Computed properties of HgCdSSe (R3m)

HgCdSSe was modelled from MgCdSSe (R3m) by replacing Mg by Hg.

Structure relaxed by r2SCAN in our DFT code. Relaxed separately: the hybrid HSE06 (VASP).

Computing times, on virtual CPUs of a shared AMD EPYC server
Method | k-points | One run
r2SCAN (our DFT code) | 8×8×8 | 69 s on 1 CPU
mBJ (VASP) | 8×8×8 | not given
N12-SX (VASP) | 4×4×4 | not given
HSE06 (VASP) | 4×4×4 | not given
One run is the wall time to compute the 4-atom cell from scratch, at fixed geometry with those k-points, plus any analysis of its bands, orbitals and charges, which differs between methods. Semilocal runs correct the energies, forces and stresses of N12-SX (VASP) and HSE06 (VASP) for a coarse k-mesh, and a single run's time leaves them out.

Spin-orbit coupling is left out of the properties listed below, though the crystal holds Hg. The formation energy's elemental references include the S8 molecule. For the thermal conductivity, force constants were fitted to randomly displaced supercells, with k-meshes of their own, for the phonons' Boltzmann equation with three-phonon, four-phonon and isotope scattering. The crystal is perfect, ordered and at its 0 K volume, and conduction and scattering by electrons are left out. With r2SCAN or PBEsol, half of about 90 measured crystals came within a fifth and nine in ten within a factor of 2, not counting the softest and most anharmonic, for which no value is given. Heat that tunnels between modes is added, by Wigner's formula. Where a gap was too narrow for Born charges, long-range dipole forces are left out, which in tests changed a value by up to about 10%. Where vibrations are sensitive to thermal motion, as here, PBEsol has typically come out a sixth too low. A random alloy can conduct several times less than an ordered one, and tens of times less if its masses differ widely. A learned potential lacks long-range dipole forces, and is typically 10 to 25% from DFT. The HSE06 k-mesh is coarse, which can put its gap about 0.05 eV off.

Band gap (eV): r2SCAN gives 0.19, HSE06 gives 0.75
Formation energy (eV/atom): r2SCAN gives −0.499, HSE06 gives −0.487
Volume per atom (Å³): r2SCAN gives 27.41, HSE06 gives 27.51
Mean lattice thermal conductivity at 300 K (W/(m K)): r2SCAN gives 1.39

The r2SCAN gap is so narrow that the bands may be crossed or inverted. PBEsol in our DFT code disagrees on the mean lattice thermal conductivity at 300 K, giving 2.17 W/(m K). mBJ in the program VASP disagrees on the band gap, giving 1.00 eV.

At 0 K, r2SCAN finds no imaginary vibration at the zone centre.

The crystal is trigonal (R3m). Its primitive cell in JSON:
{"lattice_angstrom": [[4.268, 0.0, 0.0], [-2.134, -3.6962, 0.0], [0.0, 2.4641, -6.9506]], "species": ["Hg", "S", "Se", "Cd"], "fractional": [[0.9984, 0.9967, 0.9951], [0.3702, 0.7403, 0.1105], [0.8701, 0.7402, 0.6103], [0.4922, 0.9844, 0.4766]]}